Relaxed structures: B2NP

In B2NP, every B atom was replaced by Al, Ga or In. Each began in the structure of B2NP, and the atoms and the lattice relaxed within its symmetry.

B2NP (P-6m2), unstable to distortion according to a learned potential, relaxed in PBE+D3(BJ) (VASP):
{"group": "P-6m2", "cell": {"a": 2.911, "c": 6.605}, "sites": [["B", "1a", 0, 0, 0], ["B", "1b", 0, 0, 0.5], ["N", "1e", "2/3", "1/3", 0], ["P", "1d", "1/3", "2/3", 0.5]]}
